Relaxed structures: MoTe2

Biaxial strain was applied to a sheet of MoTe2 in its plane. Positive strain is tensile. Only the atoms relaxed in the strained cells.

A sheet of MoTe2, -1.6% biaxial strain in its plane, relaxed in PBEsol (GPAW):
6
Lattice="6.2172 0 0 0 3.3052 0 0 0 17.1072" pbc="T T F"
Te 5.747 0.826 6.484
Te 2.693 2.479 7.044
Mo 5.076 2.479 8.47
Mo 1.141 0.826 8.637
Te 3.524 0.826 10.063
Te 0.47 2.479 10.623

A sheet of MoTe2, -0.8% biaxial strain in its plane, relaxed in PBEsol (GPAW):
6
Lattice="6.2677 0 0 0 3.3321 0 0 0 17.1072" pbc="T T F"
Te 5.79 0.833 6.493
Te 2.714 2.499 7.058
Mo 5.119 2.499 8.47
Mo 1.149 0.833 8.637
Te 3.553 0.833 10.049
Te 0.477 2.499 10.614

A sheet of MoTe2, +0.8% biaxial strain in its plane, relaxed in PBEsol (GPAW):
6
Lattice="6.3688 0 0 0 3.3858 0 0 0 17.1072" pbc="T T F"
Te 5.876 0.846 6.513
Te 2.756 2.539 7.085
Mo 5.203 2.539 8.471
Mo 1.166 0.846 8.636
Te 3.613 0.846 10.022
Te 0.492 2.539 10.594

A sheet of MoTe2, +1.6% biaxial strain in its plane, relaxed in PBEsol (GPAW):
6
Lattice="6.4194 0 0 0 3.4127 0 0 0 17.1072" pbc="T T F"
Te 5.92 0.853 6.523
Te 2.776 2.56 7.099
Mo 5.245 2.56 8.471
Mo 1.174 0.853 8.636
Te 3.643 0.853 10.009
Te 0.499 2.56 10.585
